Relaxed structures: La6Ir2CoAu

In La6Ir2CoAu, one Ir atom in 6 (next to 1 Au and 6 La) was replaced by Ru, Rh or Ag. All runs used one cell of 30 atoms, in which the atoms and the lattice relaxed.

La6Ir2CoAu (R3), relaxed in HSE06:
{"group": "R3", "cell": {"a": 7.247, "c": 20.072}, "sites": [["Au", "3a", 0, 0, 0.0872], ["Co", "3a", 0, 0, 0.5849], ["Ir", "3a", 0, 0, 0.4181], ["Ir", "3a", 0, 0, 0.9267], ["La", "9b", 0.0063, 0.645, 0.1743], ["La", "9b", 0.0174, 0.3359, 0.3332]]}

Ru substituting for Ir (next to 1 Au and 6 La) in La6Ir2CoAu (R3), 1 in 6, relaxed in r2SCAN:
30
Lattice="-7.2305 0 0 -3.6153 -6.2618 0 0 0 20.011" pbc="T T T"
Ir -3.615 -2.087 1.68
Au 0 0 1.71
La -2.361 -4.008 3.459
La -5.906 -2.213 3.459
La -2.579 -0.04 3.459
Co -3.615 -2.087 5.026
Ir -7.231 -4.175 5.171
La -4.717 -4.147 6.667
La -1.281 -2.011 6.667
La -4.848 -0.104 6.667
Ir 0 0 8.349
Au -7.231 -4.175 8.454
La -2.597 -4.212 10.164
La -5.964 -1.907 10.164
La -2.285 -0.143 10.164
Co 0 0 11.722
Ir -3.615 -2.087 11.891
La -8.511 -6.166 13.367
La -4.866 -4.288 13.367
La -8.315 -2.07 13.367
Ir -7.231 -4.175 15.07
Au -3.615 -2.087 15.109
La -5.942 -6.112 16.848
La -9.552 -4.321 16.848
La -6.197 -2.09 16.848
Co -7.231 -4.175 18.299
Ru 0 0 18.603
La -8.325 -6.242 19.98
La -4.893 -4.089 19.98
La -8.474 -2.193 19.98

Ru substituting for Ir (next to 1 Au and 6 La) in La6Ir2CoAu (R3), 1 in 6, relaxed in PBEsol:
30
Lattice="-7.1083 0 0 -3.5542 -6.156 0 0 0 19.6265" pbc="T T T"
Au 0 0 1.598
Ir -3.554 -2.052 1.724
La -6.039 -6.148 3.402
La -9.413 -4.008 3.402
La -5.873 -2.156 3.402
Co -3.554 -2.052 4.843
Ir -7.108 -4.104 5.157
La -4.557 -4.073 6.543
La -1.302 -1.91 6.543
La -4.803 -0.173 6.543
Au -7.108 -4.104 8.166
Ir 0 0 8.279
La -2.487 -4.095 9.975
La -5.857 -1.955 9.975
La -2.319 -0.106 9.975
Co 0 0 11.405
Ir -3.554 -2.052 11.725
La -8.406 -6.009 13.113
La -4.809 -4.276 13.113
La -8.109 -2.027 13.113
Au -3.554 -2.052 14.729
Ir -7.108 -4.104 14.861
La -5.829 -6.074 16.53
La -9.455 -4.227 16.53
La -6.042 -2.011 16.53
Co -7.108 -4.104 17.898
Ru 0 0 18.262
La -8.12 -6.127 19.606
La -4.85 -3.969 19.606
La -8.355 -2.216 19.606

Ru substituting for Ir (next to 1 Au and 6 La) in La6Ir2CoAu (R3), 1 in 6, relaxed in HSE06:
30
Lattice="-7.235 0 0 -3.6175 -6.2657 0 0 0 20.0202" pbc="T T T"
Ir -3.618 -2.089 1.701
Au 0 0 1.684
La -2.366 -4.014 3.467
La -5.911 -2.21 3.467
La -2.576 -0.042 3.467
Co -3.618 -2.089 5.028
Ir -7.235 -4.177 5.179
La -4.714 -4.155 6.665
La -1.28 -2.005 6.665
La -4.859 -0.106 6.665
Au -7.235 -4.177 8.436
Ir 0 0 8.367
La -2.595 -4.218 10.173
La -5.972 -1.909 10.173
La -2.285 -0.139 10.173
Co 0 0 11.73
Ir -3.618 -2.089 11.895
La -8.512 -6.163 13.367
La -4.876 -4.29 13.367
La -8.317 -2.078 13.367
Ir -7.235 -4.177 15.085
Au -3.618 -2.089 15.098
La -5.949 -6.114 16.861
La -9.556 -4.323 16.861
La -6.201 -2.095 16.861
Co -7.235 -4.177 18.345
Ru 0 0 18.583
La -8.321 -6.251 19.989
La -4.896 -4.081 19.989
La -8.488 -2.2 19.989

Rh substituting for Ir (next to 1 Au and 6 La) in La6Ir2CoAu (R3), 1 in 6, relaxed in r2SCAN:
30
Lattice="-7.2268 0 0 -3.6134 -6.2586 0 0 0 20.0477" pbc="T T T"
La -8.277 -6.24 0.001
La -4.911 -4.048 0.001
La -8.492 -2.229 0.001
Ir -3.613 -2.086 1.712
Au 0 0 1.688
La -2.352 -4.028 3.487
La -5.926 -2.207 3.487
La -2.562 -0.023 3.487
Co -3.613 -2.086 5.004
Ir -7.227 -4.172 5.223
La -4.69 -4.149 6.682
La -1.289 -1.987 6.682
La -4.861 -0.123 6.682
Au -7.227 -4.172 8.424
Ir 0 0 8.392
La -2.578 -4.199 10.176
La -5.961 -1.927 10.176
La -2.302 -0.133 10.176
Co 0 0 11.703
Ir -3.613 -2.086 11.919
La -8.519 -6.159 13.374
La -4.861 -4.298 13.374
La -8.301 -2.06 13.374
Ir -7.227 -4.172 15.097
Au -3.613 -2.086 15.108
La -5.964 -6.105 16.856
La -9.532 -4.3 16.856
La -6.184 -2.112 16.856
Co -7.227 -4.172 18.372
Rh 0 0 18.64

Rh substituting for Ir (next to 1 Au and 6 La) in La6Ir2CoAu (R3), 1 in 6, relaxed in PBEsol:
30
Lattice="-7.1035 0 0 -3.5517 -6.1518 0 0 0 19.6678" pbc="T T T"
La -8.072 -6.128 0.006
La -4.864 -3.926 0.006
La -8.375 -2.249 0.006
Au 0 0 1.572
Ir -3.552 -2.051 1.758
La -6.017 -6.13 3.426
La -9.404 -4.028 3.426
La -5.89 -2.146 3.426
Co -3.552 -2.051 4.838
Ir -7.103 -4.101 5.186
La -4.541 -4.072 6.558
La -1.306 -1.896 6.558
La -4.808 -0.183 6.558
Au -7.103 -4.101 8.167
Ir 0 0 8.311
La -2.477 -4.083 9.99
La -5.849 -1.965 9.99
La -2.329 -0.104 9.99
Co 0 0 11.405
Ir -3.552 -2.051 11.753
La -8.412 -5.998 13.125
La -4.807 -4.286 13.125
La -8.092 -2.02 13.125
Au -3.552 -2.051 14.731
Ir -7.103 -4.101 14.891
La -5.85 -6.071 16.544
La -9.437 -4.202 16.544
La -6.024 -2.03 16.544
Co -7.103 -4.101 17.955
Rh 0 0 18.319

Rh substituting for Ir (next to 1 Au and 6 La) in La6Ir2CoAu (R3), 1 in 6, relaxed in HSE06:
30
Lattice="-7.2401 0 0 -3.62 -6.2701 0 0 0 20.0616" pbc="T T T"
Ir -3.62 -2.09 1.711
Au 0 0 1.699
La -2.361 -4.021 3.496
La -5.922 -2.215 3.496
La -2.577 -0.034 3.496
Co -3.62 -2.09 5.032
Ir -7.24 -4.18 5.217
La -4.705 -4.162 6.683
La -1.284 -1.994 6.683
La -4.872 -0.115 6.683
Au -7.24 -4.18 8.429
Ir 0 0 8.397
La -2.589 -4.216 10.187
La -5.976 -1.92 10.187
La -2.295 -0.134 10.187
Co 0 0 11.73
Ir -3.62 -2.09 11.917
La -8.527 -6.171 13.374
La -4.873 -4.299 13.374
La -8.321 -2.071 13.374
Ir -7.24 -4.18 15.104
Au -3.62 -2.09 15.11
La -5.986 -6.108 16.868
La -9.537 -4.302 16.868
La -6.198 -2.13 16.868
Co -7.24 -4.18 18.41
Rh 0 0 18.627
La -8.304 -6.259 20.058
La -4.908 -4.062 20.058
La -8.509 -2.219 20.058

Ag substituting for Ir (next to 1 Au and 6 La) in La6Ir2CoAu (R3), 1 in 6, relaxed in r2SCAN:
30
Lattice="-7.2323 0 0 -3.6161 -6.2633 0 0 0 20.1505" pbc="T T T"
La -8.028 -6.222 0.149
La -5.062 -3.841 0.149
La -8.607 -2.463 0.149
Au 0 0 1.557
Ir -3.616 -2.088 1.924
La -6.099 -6.225 3.561
La -9.574 -4.132 3.561
La -6.024 -2.17 3.561
Co -3.616 -2.088 4.977
Ir -7.232 -4.176 5.337
La -4.653 -4.149 6.714
La -1.313 -1.955 6.714
La -4.883 -0.159 6.714
Au -7.232 -4.176 8.396
Ir 0 0 8.47
La -2.553 -4.191 10.198
La -5.969 -1.957 10.198
La -2.327 -0.116 10.198
Co 0 0 11.694
Ir -3.616 -2.088 11.946
La -8.55 -6.158 13.377
La -4.856 -4.326 13.377
La -8.29 -2.043 13.377
Ir -7.232 -4.176 15.132
Au -3.616 -2.088 15.062
La -6.085 -6.132 16.86
La -9.5 -4.191 16.86
La -6.111 -2.204 16.86
Co -7.232 -4.176 18.452
Ag 0 0 18.882

Ag substituting for Ir (next to 1 Au and 6 La) in La6Ir2CoAu (R3), 1 in 6, relaxed in PBEsol:
30
Lattice="-7.1145 0 0 -3.5572 -6.1613 0 0 0 19.8148" pbc="T T T"
La -7.881 -6.125 0.14
La -4.984 -3.762 0.14
La -8.479 -2.435 0.14
Au 0 0 1.523
Ir -3.557 -2.054 1.929
La -5.97 -6.095 3.503
La -9.408 -4.105 3.503
La -5.966 -2.123 3.503
Co -3.557 -2.054 4.867
Ir -7.114 -4.108 5.268
La -4.535 -4.075 6.605
La -1.318 -1.89 6.605
La -4.818 -0.196 6.605
Au -7.114 -4.108 8.21
Ir 0 0 8.368
La -2.476 -4.092 10.032
La -5.864 -1.971 10.032
La -2.333 -0.098 10.032
Co 0 0 11.453
Ir -3.557 -2.054 11.785
La -8.434 -6.018 13.157
La -4.8 -4.295 13.157
La -8.109 -2.009 13.157
Au -3.557 -2.054 14.756
Ir -7.114 -4.108 14.921
La -5.98 -6.077 16.59
La -9.387 -4.106 16.59
La -5.977 -2.14 16.59
Co -7.114 -4.108 18.108
Ag 0 0 18.564

Ag substituting for Ir (next to 1 Au and 6 La) in La6Ir2CoAu (R3), 1 in 6, relaxed in HSE06:
30
Lattice="-7.2581 0 0 -3.629 -6.2857 0 0 0 20.1728" pbc="T T T"
La -8.072 -6.247 0.154
La -5.07 -3.867 0.154
La -8.632 -2.458 0.154
Au 0 0 1.567
Ir -3.629 -2.095 1.917
La -6.143 -6.262 3.577
La -9.609 -4.12 3.577
La -6.022 -2.189 3.577
Co -3.629 -2.095 5.026
Ir -7.258 -4.19 5.339
La -4.68 -4.167 6.726
La -1.309 -1.97 6.726
La -4.897 -0.149 6.726
Au -7.258 -4.19 8.413
Ir 0 0 8.472
La -2.572 -4.217 10.212
La -5.995 -1.95 10.212
La -2.32 -0.119 10.212
Co 0 0 11.719
Ir -3.629 -2.095 11.943
La -8.575 -6.191 13.38
La -4.867 -4.331 13.38
La -8.332 -2.05 13.38
Ir -7.258 -4.19 15.121
Au -3.629 -2.095 15.067
La -6.13 -6.135 16.863
La -9.506 -4.195 16.863
La -6.138 -2.241 16.863
Co -7.258 -4.19 18.511
Ag 0 0 18.883
